Computed properties of Hf2Zr2AuCu (C2/m)

The starting structure is that of Zr2Au (I4/mmm), with half of the Au replaced by Cu and half of the Zr replaced by Hf in one ordered arrangement.

We optimised the atoms and lattice with plane-wave PBEsol in GPAW, keeping the symmetry. For comparison we relaxed it with the machine-learned potential PET-MAD-S 1.6.

Computing times, on virtual CPUs of a shared server
Method | k-points | One run
PBEsol (GPAW) | 12×12×6 | 6.3 min on 8 CPUs
PET-MAD-S 1.6 | n/a | under 1 s on 1 CPU
One run is the wall time to compute the 6-atom cell from scratch, at fixed geometry with those k-points, plus any analysis of its bands, orbitals and charges, which differs between methods.

The density of states is a broadened average over interpolated bands, and can be 20% or more from the value at the Fermi level itself.

The crystal is monoclinic (C2/m). Its primitive cell in extended XYZ format, in Å:
6
Lattice="0 -3.2114 0 -5.8491 1.6057 0.0007 1.7388 0 -6.1889" pbc="T T T"
Cu 0 0 0
Zr -0.387 -1.606 -5.166
Zr -3.723 0 -1.022
Hf -2.81 0 -4.181
Hf -1.301 -1.606 -2.008
Au 0.869 0 -3.094

At 0 K, PET-MAD-S 1.6 finds a vibration that is very soft or unstable.

Formation energy (eV/atom): PBEsol gives −0.294, PET-MAD-S 1.6 gives −0.287
Volume per atom (Å³): PBEsol gives 19.37, PET-MAD-S 1.6 gives 19.87
Bulk modulus (GPa): PET-MAD-S 1.6 gives 106
Density of states at E_F (states/eV per atom): PBEsol gives 0.56

It has no band gap in PBEsol.